Relaxed structures: CaH2O2

Sheets with different numbers of (0001) layers were taken from layered CaH2O2, stacked as in the bulk. Each sheet stands free in vacuum, and its atoms and in-plane lattice relaxed.

CaH2O2 (P-3m1), relaxed in PBE+D3(BJ) (Quantum ESPRESSO):
{"group": "P-3m1", "cell": {"a": 3.579, "c": 4.756}, "sites": [["Ca", "1a", 0, 0, 0], ["H", "2d", "1/3", "2/3", 0.444], ["O", "2d", "1/3", "2/3", 0.2407]]}

A sheet of CaH2O2 (P-3m1), 1 layer, relaxed in r2SCAN+D3(BJ) (VASP):
5
Lattice="3.5852 0 0 -1.7926 3.1049 0 0 0 17.2431" pbc="T T F"
H 1.793 1.035 6.517
O 1.793 1.035 7.479
Ca 0 0 8.622
O 0 2.07 9.764
H 0 2.07 10.726

A sheet of CaH2O2 (P-3m1), 1 layer, relaxed in PBE+D3(BJ) (Quantum ESPRESSO):
5
Lattice="3.5964 0 0 -1.7982 3.1146 0 0 0 17.2431" pbc="T T F"
H 1.798 1.038 6.519
O 1.798 1.038 7.481
Ca 0 0 8.622
O 0 2.076 9.762
H 0 2.076 10.724

A sheet of CaH2O2 (P-3m1), 2 layers, relaxed in r2SCAN+D3(BJ) (VASP):
10
Lattice="3.5769 0 0 -1.7884 3.0977 0 0 0 21.9995" pbc="T T F"
H 1.788 1.033 6.499
O 1.788 1.033 7.461
Ca 0 0 8.605
O 0 2.065 9.758
H 0 2.065 10.724
H 1.788 1.033 11.275
O 1.788 1.033 12.241
Ca 0 0 13.394
O 0 2.065 14.539
H 0 2.065 15.5

A sheet of CaH2O2 (P-3m1), 2 layers, relaxed in PBE+D3(BJ) (Quantum ESPRESSO):
10
Lattice="3.5874 0 0 -1.7937 3.1068 0 0 0 21.9995" pbc="T T F"
H 1.794 1.036 6.505
O 1.794 1.036 7.467
Ca 0 0 8.608
O 0 2.071 9.754
H 0 2.071 10.721
H 1.794 1.036 11.279
O 1.794 1.036 12.246
Ca 0 0 13.391
O 0 2.071 14.533
H 0 2.071 15.494

A sheet of CaH2O2 (P-3m1), 3 layers, relaxed in r2SCAN+D3(BJ) (VASP):
15
Lattice="3.574 0 0 -1.787 3.0952 0 0 0 26.7558" pbc="T T F"
H 1.787 1.032 6.483
O 1.787 1.032 7.444
Ca 0 0 8.59
O 0 2.063 9.744
H 0 2.063 10.71
H 1.787 1.032 11.26
O 1.787 1.032 12.226
Ca 0 0 13.378
O 0 2.063 14.53
H 0 2.063 15.496
H 1.787 1.032 16.046
O 1.787 1.032 17.012
Ca 0 0 18.166
O 0 2.063 19.312
H 0 2.063 20.273

A sheet of CaH2O2 (P-3m1), 3 layers, relaxed in PBE+D3(BJ) (Quantum ESPRESSO):
15
Lattice="3.5848 0 0 -1.7924 3.1045 0 0 0 26.7558" pbc="T T F"
H 1.792 1.035 6.508
O 1.792 1.035 7.47
Ca 0 0 8.612
O 0 2.07 9.758
H 0 2.07 10.725
H 1.792 1.035 11.268
O 1.792 1.035 12.235
Ca 0 0 13.378
O 0 2.07 14.521
H 0 2.07 15.488
H 1.792 1.035 16.031
O 1.792 1.035 16.998
Ca 0 0 18.144
O 0 2.07 19.286
H 0 2.07 20.248
